Relaxed structures: Y4Sc3

Films of Y4Sc3 were cut with (100), (110) or (101) faces. Each has the bulk's composition, and bare surfaces. Indices refer to the conventional cell of the ordered crystal (I4/mmm). On the cubic axes of the simpler crystal in which Sc and Y aren't told apart, (100) is of the type {110}, (110) is of the type {100} and (101) is of the type {771}. The in-plane lattice was held at the bulk's, and all atoms relaxed.

The (100) surface of Y4Sc3 (I4/mmm), 8.5 Å film, relaxed in PBEsol:
35
Lattice="33.09 0 0 0 3.4199 0 0 0 19.836" pbc="T T F"
Y 1.986 1.71 6.519
Y 11.222 1.71 6.535
Y 21.868 1.71 6.535
Y 31.104 1.71 6.519
Sc 7.445 1.71 6.697
Sc 25.645 1.71 6.697
Sc 16.545 1.71 6.824
Y 4.793 0 8.086
Y 28.297 0 8.086
Y 14.08 0 8.174
Y 19.01 0 8.174
Sc 0 0 8.377
Sc 9.241 0 8.413
Sc 23.849 0 8.413
Y 2.395 1.71 9.918
Sc 6.981 1.71 9.918
Y 11.638 1.71 9.918
Sc 16.545 1.71 9.918
Y 21.452 1.71 9.918
Sc 26.109 1.71 9.918
Y 30.695 1.71 9.918
Sc 9.241 0 11.423
Sc 23.849 0 11.423
Sc 0 0 11.459
Y 14.08 0 11.662
Y 19.01 0 11.662
Y 4.793 0 11.75
Y 28.297 0 11.75
Sc 16.545 1.71 13.012
Sc 7.445 1.71 13.139
Sc 25.645 1.71 13.139
Y 1.986 1.71 13.317
Y 11.222 1.71 13.301
Y 21.868 1.71 13.301
Y 31.104 1.71 13.317

The (110) surface of Y4Sc3 (I4/mmm), 12.1 Å film, relaxed in PBEsol:
35
Lattice="4.8365 0 0 -2.4182 16.545 0 0 0 22.6676" pbc="T T F"
Y 0 2.314 6.525
Y 2.418 14.231 6.525
Y 2.418 4.946 6.587
Y 0 11.599 6.587
Sc 2.418 0 6.705
Sc 0 7.261 6.901
Sc 2.418 9.284 6.901
Sc 0 0 8.831
Y 2.418 2.324 8.873
Y 0 4.809 8.918
Y 2.418 11.736 8.918
Y 0 14.221 8.873
Sc 2.418 7.156 9.01
Sc 0 9.389 9.01
Sc 2.418 0 11.334
Y 0 2.271 11.334
Y 2.418 4.793 11.334
Sc 0 7.178 11.334
Sc 2.418 9.367 11.334
Y 0 11.752 11.334
Y 2.418 14.274 11.334
Y 0 4.809 13.75
Sc 2.418 7.156 13.658
Sc 0 9.389 13.658
Y 2.418 11.736 13.75
Sc 0 0 13.836
Y 2.418 2.324 13.795
Y 0 14.221 13.795
Sc 0 7.261 15.767
Sc 2.418 9.284 15.767
Sc 2.418 0 15.962
Y 0 2.314 16.142
Y 2.418 4.946 16.081
Y 0 11.599 16.081
Y 2.418 14.231 16.142

The (101) surface of Y4Sc3 (I4/mmm), 13.6 Å film, relaxed in PBEsol:
28
Lattice="3.4199 0 0 -1.71 16.6331 0 0 0 26.1224" pbc="T T F"
Y 1.71 2.405 6.45
Sc 1.71 7.456 7.392
Y 1.71 11.033 7.582
Sc 1.71 16.434 7.741
Y 0 4.657 8.435
Y 0 13.712 9.219
Sc 0 8.991 9.393
Y 1.71 1.819 9.654
Sc 1.71 6.6 10.498
Sc 1.71 15.918 10.886
Y 1.71 11.291 10.975
Y 0 3.965 11.823
Sc 0 8.667 12.46
Y 0 13.833 12.891
Y 1.71 1.047 13.231
Sc 1.71 6.214 13.662
Y 1.71 10.916 14.3
Y 0 3.589 15.147
Sc 1.71 15.596 15.237
Sc 0 8.281 15.624
Y 0 13.062 16.468
Sc 1.71 5.89 16.729
Y 1.71 1.169 16.904
Y 1.71 10.224 17.688
Sc 1.71 15.08 18.381
Y 0 3.848 18.54
Sc 0 7.425 18.73
Y 0 12.476 19.672
